Trigonal In7P3AsSb3 from first principles

The starting structure is that of InP (F-43m), with 1/7 of the P replaced by As and 3/7 of the P replaced by Sb in one ordered arrangement.

Method
Our DFT code relaxed the cell in r2SCAN, with our DFT code's soft PAW datasets, plane waves to 500 eV, Gaussian smearing of 0.02 eV. A copy was also relaxed with PBEsol (our DFT code) and the machine-learned potential MACE-MPA-0.

Computing times, on virtual CPUs of a shared AMD EPYC server
Method | k-points | One run
r2SCAN (our DFT code) | 7×7×7 | 3.3 min on 2 CPUs
PBEsol (our DFT code) | 7×7×7 | 4.7 min on 2 CPUs
OFR2 (VASP) | 7×7×7 | not given
r2SCAN+rVV10 (our DFT code) | 7×7×7 | 1.8 min on 6 CPUs
HSE06 (our DFT code) | 3×3×3 | 2.1 min on 2 CPUs
CAM-B3LYP (our DFT code) | 3×3×3 | 3.3 min on 2 CPUs
HSE06 (VASP) | 3×3×3 | not given
CAM-B3LYP (VASP) | 3×3×3 | not given
MACE-MPA-0 | n/a | under 1 s on 1 CPU
One run is the wall time to compute the 14-atom cell from scratch, at fixed geometry with those k-points, plus any analysis of its bands, orbitals and charges, which differs between methods. Semilocal runs correct the energies, forces and stresses of HSE06 (our DFT code), CAM-B3LYP (our DFT code), HSE06 (VASP) and CAM-B3LYP (VASP) for a coarse k-mesh, and a single run's time leaves them out.

The formation energy's elemental references include orthorhombic P. The hardness isn't simulated, but is estimated as 0.151 times the shear modulus, by Teter's empirical rule. In tests on known covalent crystals, that was typically within 20% of the measured hardness, and at times 50% off. It leaves out the hardening of real samples by alloying, dopants and other defects.

Structure
The crystal is trigonal, R3m (No. 160, hexagonal axes), with a = 4.392 Å, c = 75.569 Å. Its sites are P 3a (0, 0, 0.0354), 3a (0, 0, 0.7460), 3a (0, 0, 0.3249); As 3a (0, 0, 0.8946); In 3a (0, 0, 0.0014), 3a (0, 0, 0.7120), 3a (0, 0, 0.4226), 3a (0, 0, 0.1413), 3a (0, 0, 0.8597), 3a (0, 0, 0.5725), 3a (0, 0, 0.2910); Sb 3a (0, 0, 0.4601), 3a (0, 0, 0.1785), 3a (0, 0, 0.6099).

Properties
Property | r2SCAN | PBEsol | MACE-MPA-0
Formation energy (eV/atom) | −0.268 | −0.100 | −0.141
Bulk modulus (GPa) | n/a | 52 | 49
Vickers hardness estimate (GPa) | n/a | 3.6 | 2.9
Shear modulus (GPa) | n/a | 24 | 19

Stability
At 0 K, PBEsol finds no imaginary vibration at the zone centre.